Magnetic moments of Li2Co9In3C4 (P6/mmm)

The starting structure is that of Ir9In5B4 (P-62m), with Ir replaced by Co, B replaced by C, and the In on one of its sites replaced by Li.

Method
VASP relaxed the atoms and the lattice in PBE, with PBE PAW potentials (Li_sv, C, Co, In_d), a 520 eV cutoff, Gaussian smearing of 0.1 eV and 6×6×3 k-points along the computed cell's own vectors. The spins are collinear and spin–orbit coupling is left out, so no moment has an orbital part. An atom's moment is the part within a sphere round it, so the atoms' moments needn't add up to the cell's. In a test, a search of spin orders like the one below ended with antiparallel spins for three in four known antiferromagnets, and with parallel ones for seven in eight ferromagnets.

Computing times, on virtual CPUs of a shared server
Method | k-points | Work | Runs | Total CPU time
PBE (VASP) | 6×6×3 | 1 cell of 18 atoms, relaxed | 4 | 1.8 h
A total includes any relaxation, mostly from another method's geometry, and further runs for band edges, spin states, other properties or references, whose cells and meshes can differ.

The PBE formation energy is against the pure elements, each relaxed by the same method, and has no fitted corrections. In a test on known compounds, such values lay typically 0.05 eV per atom from measured enthalpies, and over 0.18 in one case of ten.

Structure
The crystal is hexagonal (P6/mmm). Its 18-atom cell in extended XYZ format, in Å:
18
Lattice="5.1235 0 0 -2.5617 4.437 0 0 0 9.947" pbc="T T T"
Li 2.562 1.479 4.973
Li 0 2.958 4.973
C 2.562 1.479 1.392
C 0 2.958 8.555
C 2.562 1.479 8.555
C 0 2.958 1.392
Co -1.281 2.219 2.494
Co 2.562 0 7.453
Co 2.562 0 2.494
Co -1.281 2.219 0
Co 1.281 2.219 7.453
Co -1.281 2.219 7.453
Co 1.281 2.219 0
Co 2.562 0 0
Co 1.281 2.219 2.494
In 0 0 0
In 0 0 6.457
In 0 0 3.49

Spin moments in μB, in the same order of atoms:
PBE: 0.00 0.00 −0.01 −0.01 −0.01 −0.01 0.10 0.10 0.10 0.17 0.10 0.10 0.17 0.17 0.10 −0.01 0.00 0.00

Results
Property | Method and value
Net spin moment of the 18-atom cell | PBE gives 1.07 μB
Formation energy | PBE gives 0.075 eV/atom
Volume | PBE gives 12.56 Å³ per atom

In PBE the state given has parallel spins, and no gap or one of under 0.1 eV. Its spins started with sizes of 2.5 μB on Co. The crystal was first relaxed from a start with parallel spins, and two other patterns of signs were then tried at that geometry. The first state is the one given. The nearest other had parallel spins, with a net moment of 0.05 μB for this cell, and lay within 1 meV per atom of Co of it, above or below. So small a difference leaves the true order open. The relaxation kept the symmetry of the atoms and their starting spins. Any distortions of under 0.02 Å were then averaged out. The crystal started in the space group P-62m and ended in P6/mmm.

As the formation energy is positive, the crystal is unstable against its elements in this method.